Relaxed structures: Ca3Mg4La

One point defect at a time was put into Ca3Mg4La: La-on-Mg antisite (next to 4 Ca and 4 La); Ca interstitial. The perfect cell has 32 atoms. Its lattice was held, and the atoms relaxed.

Ca3Mg4La (P4/mmm), relaxed in r2SCAN:
{"group": "P4/mmm", "cell": {"a": 3.958, "c": 16.068}, "sites": [["Ca", "1a", 0, 0, 0], ["Ca", "2g", 0, 0, 0.2493], ["La", "1b", 0, 0, 0.5], ["Mg", "2h", 0.5, 0.5, 0.1247], ["Mg", "2h", 0.5, 0.5, 0.3723]]}

Ca3Mg4La (P4/mmm), relaxed in PBEsol:
{"group": "P4/mmm", "cell": {"a": 3.91, "c": 15.808}, "sites": [["Ca", "1a", 0, 0, 0], ["Ca", "2g", 0, 0, 0.2503], ["La", "1b", 0, 0, 0.5], ["Mg", "2h", 0.5, 0.5, 0.1251], ["Mg", "2h", 0.5, 0.5, 0.3745]]}

Ca3Mg4La (P4/mmm), relaxed in r2SCAN+rVV10:
{"group": "P4/mmm", "cell": {"a": 3.914, "c": 16.289}, "sites": [["Ca", "1a", 0, 0, 0], ["Ca", "2g", 0, 0, 0.2493], ["La", "1b", 0, 0, 0.5], ["Mg", "2h", 0.5, 0.5, 0.125], ["Mg", "2h", 0.5, 0.5, 0.3722]]}

A neutral La-on-Mg antisite (next to 4 Ca and 4 La) in Ca3Mg4La (P4/mmm), 32-atom cell, relaxed in r2SCAN:
{"group": "I4mm", "cell": {"a": 7.917, "c": 32.137}, "sites": [["Ca", "8c", 0.2475, 0.2475, 0.626], ["Ca", "8c", 0.248, 0.248, 0.3725], ["Ca", "8c", 0.2496, 0.2496, 0.2488], ["La", "2a", 0, 0, 0.456], ["La", "8c", 0.235, 0.235, 0.0008], ["Mg", "2a", 0, 0, 0.07], ["Mg", "2a", 0, 0, 0.185], ["Mg", "2a", 0, 0, 0.3102], ["Mg", "2a", 0, 0, 0.5605], ["Mg", "2a", 0, 0, 0.6879], ["Mg", "2a", 0, 0, 0.8122], ["Mg", "2a", 0, 0, 0.9298], ["Mg", "4b", 0, 0.5, 0.0637], ["Mg", "4b", 0, 0.5, 0.1881], ["Mg", "4b", 0, 0.5, 0.3096], ["Mg", "4b", 0, 0.5, 0.4365]]}

A neutral La-on-Mg antisite (next to 4 Ca and 4 La) in Ca3Mg4La (P4/mmm), 32-atom cell, relaxed in PBEsol:
{"group": "I4mm", "cell": {"a": 7.82, "c": 31.616}, "sites": [["Ca", "8c", 0.2475, 0.2475, 0.3732], ["Ca", "8c", 0.248, 0.248, 0.6256], ["Ca", "8c", 0.2497, 0.2497, 0.2489], ["La", "2a", 0, 0, 0.4558], ["La", "8c", 0.2376, 0.2376, 0.0004], ["Mg", "2a", 0, 0, 0.0684], ["Mg", "2a", 0, 0, 0.1851], ["Mg", "2a", 0, 0, 0.3106], ["Mg", "2a", 0, 0, 0.5609], ["Mg", "2a", 0, 0, 0.6875], ["Mg", "2a", 0, 0, 0.8124], ["Mg", "2a", 0, 0, 0.931], ["Mg", "4b", 0, 0.5, 0.063], ["Mg", "4b", 0, 0.5, 0.1879], ["Mg", "4b", 0, 0.5, 0.31], ["Mg", "4b", 0, 0.5, 0.437]]}

A neutral La-on-Mg antisite (next to 4 Ca and 4 La) in Ca3Mg4La (P4/mmm), 32-atom cell, relaxed in r2SCAN+rVV10:
{"group": "I4mm", "cell": {"a": 7.828, "c": 32.578}, "sites": [["Ca", "8c", 0.2471, 0.2471, 0.6259], ["Ca", "8c", 0.2474, 0.2474, 0.3728], ["Ca", "8c", 0.2498, 0.2498, 0.2489], ["La", "2a", 0, 0, 0.4563], ["La", "8c", 0.2333, 0.2333, 0.0005], ["Mg", "2a", 0, 0, 0.0697], ["Mg", "2a", 0, 0, 0.1851], ["Mg", "2a", 0, 0, 0.3104], ["Mg", "2a", 0, 0, 0.5599], ["Mg", "2a", 0, 0, 0.6878], ["Mg", "2a", 0, 0, 0.8128], ["Mg", "2a", 0, 0, 0.9295], ["Mg", "4b", 0, 0.5, 0.0634], ["Mg", "4b", 0, 0.5, 0.1879], ["Mg", "4b", 0, 0.5, 0.3101], ["Mg", "4b", 0, 0.5, 0.4365]]}

A neutral Ca interstitial in Ca3Mg4La (P4/mmm), 32-atom cell, relaxed in r2SCAN:
33
Lattice="0 7.9168 0 -7.9168 0 0 3.9584 3.9584 16.0683" pbc="T T T"
Ca -3.892 0.043 0.006
Ca -7.87 4.025 0.016
Mg -2.514 5.402 1.753
Mg -2.041 2.237 1.962
Mg -5.708 5.93 1.977
Mg -5.994 1.901 2.077
Ca -0.6 7.374 2.773
Ca 0.024 4.006 4.07
Ca -3.903 7.927 4.085
Ca -3.966 3.968 4.199
Ca 0.746 8.601 5.128
Mg -1.682 6.212 5.883
Mg -2.074 2.014 6.173
Mg -5.899 5.807 6.255
Mg -5.444 2.494 6.746
La -0.147 4.089 8.198
La -3.452 4.412 8.238
La -3.789 7.794 8.188
La 0.001 7.966 8.359
Mg 2.239 10.147 9.923
Mg 2.04 5.883 10.166
Mg -2.034 9.957 10.239
Mg -1.825 6.086 10.517
Ca 0.196 8.099 12.043
Ca 0.111 3.942 12.116
Ca -3.951 3.989 12.141
Ca -3.983 8.008 12.114
Mg -1.91 6.001 13.84
Mg 1.988 6.03 14.046
Mg -1.901 9.913 14.007
Mg 1.974 9.883 14.249
Ca -3.809 4.101 15.746
Ca -0.205 7.743 15.875

A neutral Ca interstitial in Ca3Mg4La (P4/mmm), 32-atom cell, relaxed in PBEsol:
33
Lattice="0 7.8197 0 -7.8197 0 0 3.9099 3.9099 15.8079" pbc="T T T"
Ca -3.846 0.046 0.008
Ca -7.77 3.976 0.016
Mg -2.493 5.327 1.719
Mg -2.011 2.201 1.942
Mg -5.928 1.87 2.045
Mg -5.65 5.866 1.958
Ca -0.616 7.267 2.733
Ca 0.032 3.96 4.024
Ca -3.85 7.833 4.037
Ca -3.913 3.927 4.151
Ca 0.745 8.487 5.029
Mg -1.656 6.134 5.814
Mg -2.027 1.993 6.081
Mg -5.821 5.75 6.187
Mg -5.394 2.457 6.64
La -0.146 4.032 8.071
La -3.411 4.34 8.106
La -3.739 7.713 8.054
La 0.008 7.888 8.209
Mg 2.197 10.007 9.765
Mg 2.01 5.828 9.967
Mg -1.993 9.827 10.062
Mg -1.794 6.025 10.318
Ca 0.195 7.996 11.848
Ca -3.901 3.947 11.923
Ca 0.113 3.898 11.909
Ca -3.936 7.909 11.908
Mg -1.897 5.918 13.617
Mg 1.972 5.95 13.819
Mg -1.883 9.799 13.773
Mg 1.956 9.77 14.005
Ca -3.766 4.044 15.492
Ca -0.209 7.644 15.61
